GaVO4 (Pmc21)

The starting structure is that of MnO2 (Pnma), with Mn replaced by equal parts of Ga and V in one ordered arrangement.

How was it computed?
PBE: plane-wave DFT (VASP), gave the structure
PET-MAD-S 1.6: machine-learned potential, relaxed for itself

Computing times, on virtual CPUs of a shared server
Method | k-points | One run
PBE (VASP) | 9×5×3 | 4.2 min on 1 CPU
PET-MAD-S 1.6 | n/a | under 1 s on 1 CPU
One run is the wall time to compute the 12-atom cell from scratch, at fixed geometry with those k-points, plus any analysis of its bands, orbitals and charges, which differs between methods.

A machine-learned potential finds that this structure, once disturbed, distorts and gains at least 19 meV per atom.

Where are the atoms?
data_GaVO4
_symmetry_space_group_name_H-M 'Pmc21'
_symmetry_Int_Tables_number 26
_cell_length_a 2.884
_cell_length_b 4.892
_cell_length_c 9.754
_cell_angle_alpha 90
_cell_angle_beta 90
_cell_angle_gamma 90
loop_
_atom_site_label
_atom_site_fract_x
_atom_site_fract_y
_atom_site_fract_z
O1 0.5 0.6126 0.2642
O2 0 0.1356 0.2238
O3 0.5 0.0911 0.9765
O4 0 0.5014 0.0519
V1 0.5 0.3446 0.1331
Ga1 0 0.1644 0.8504

V has 6 O at 1.82 to 1.98 Å; Ga has 5 O at 1.92 to 1.99 Å.

What is known of its stability?
At 0 K, PET-MAD-S 1.6 finds it unstable, with imaginary vibration at the zone centre (down to 289i cm⁻¹).

What does the calculation predict?
Property | Method and value
Band gap (eV) | PBE gives 1.36
Formation energy (eV/atom) | PBE gives −1.982
Volume per atom (Å³) | PBE gives 11.47, PET-MAD-S 1.6 gives 10.74
Harmonic-mean hole mass (m_e) | PBE gives 2.64

In PBE the gap is indirect; the valence edge is mainly O p; the conduction edge is mainly V d.